Relaxed structures: InGaAl2N4

In InGaAl2N4, one Ga atom in 4 was replaced by Mg, Si or Zn. All runs used one cell of 32 atoms, in which the atoms and the lattice relaxed.

InGaAl2N4 (P3m1), relaxed in PBEsol (VASP):
{"group": "P3m1", "cell": {"a": 3.223, "c": 10.567}, "sites": [["Al", "1a", 0, 0, 0.261], ["Al", "1a", 0, 0, 0.7384], ["Ga", "1c", "2/3", "1/3", 0.5007], ["In", "1c", "2/3", "1/3", 0.0016], ["N", "1a", 0, 0, 0.4399], ["N", "1a", 0, 0, 0.9153], ["N", "1c", "2/3", "1/3", 0.208], ["N", "1c", "2/3", "1/3", 0.6852]]}

Mg substituting for Ga in InGaAl2N4 (P3m1), 1 in 4, spin-polarized, relaxed in PBEsol (VASP):
{"group": "P3m1", "cell": {"a": 6.452, "c": 10.619}, "sites": [["Al", "1c", "2/3", "1/3", 0.2619], ["Al", "1c", "2/3", "1/3", 0.7355], ["Al", "3d", 0.1651, 0.3302, 0.7374], ["Al", "3d", 0.1677, 0.3354, 0.2619], ["Ga", "3d", 0.0033, 0.5017, 0.5002], ["In", "1a", 0, 0, 0.0027], ["In", "3d", 0.5005, 0.0011, 0.0033], ["Mg", "1a", 0, 0, 0.5005], ["N", "1a", 0, 0, 0.2079], ["N", "1a", 0, 0, 0.6935], ["N", "1c", "2/3", "1/3", 0.4403], ["N", "1c", "2/3", "1/3", 0.9138], ["N", "3d", 0.0003, 0.5002, 0.6857], ["N", "3d", 0.1674, 0.3349, 0.9163], ["N", "3d", 0.1732, 0.3464, 0.4371], ["N", "3d", 0.5007, 0.0015, 0.2062]]}

Si substituting for Ga in InGaAl2N4 (P3m1), 1 in 4, relaxed in PBEsol (VASP):
{"group": "P3m1", "cell": {"a": 6.417, "c": 10.605}, "sites": [["Al", "1c", "2/3", "1/3", 0.2611], ["Al", "1c", "2/3", "1/3", 0.7406], ["Al", "3d", 0.1653, 0.3306, 0.2615], ["Al", "3d", 0.1679, 0.3357, 0.7365], ["Ga", "3d", 0.5025, 0.005, 0.5012], ["In", "1a", 0, 0, 0.0018], ["In", "3d", 0.0022, 0.5011, 0.0025], ["N", "1a", 0, 0, 0.2089], ["N", "1a", 0, 0, 0.6686], ["N", "1c", "2/3", "1/3", 0.4398], ["N", "1c", "2/3", "1/3", 0.9152], ["N", "3d", 0.0019, 0.5009, 0.2145], ["N", "3d", 0.1539, 0.3078, 0.4447], ["N", "3d", 0.1656, 0.3313, 0.9106], ["N", "3d", 0.5002, 0.0004, 0.6829], ["Si", "1a", 0, 0, 0.501]]}

Zn substituting for Ga in InGaAl2N4 (P3m1), 1 in 4, spin-polarized, relaxed in PBEsol (VASP):
{"group": "P3m1", "cell": {"a": 6.438, "c": 10.613}, "sites": [["Al", "1c", "2/3", "1/3", 0.2615], ["Al", "1c", "2/3", "1/3", 0.7364], ["Al", "3d", 0.1656, 0.3311, 0.737], ["Al", "3d", 0.1668, 0.3336, 0.2618], ["Ga", "3d", 0.0015, 0.5008, 0.5007], ["In", "1a", 0, 0, 0.0017], ["In", "3d", 0.5003, 0.0006, 0.0032], ["N", "1a", 0, 0, 0.2065], ["N", "1a", 0, 0, 0.692], ["N", "1c", "2/3", "1/3", 0.4399], ["N", "1c", "2/3", "1/3", 0.9142], ["N", "3d", 0, 0.5, 0.6853], ["N", "3d", 0.1675, 0.335, 0.9154], ["N", "3d", 0.1709, 0.3417, 0.4381], ["N", "3d", 0.5005, 0.001, 0.2067], ["Zn", "1a", 0, 0, 0.503]]}
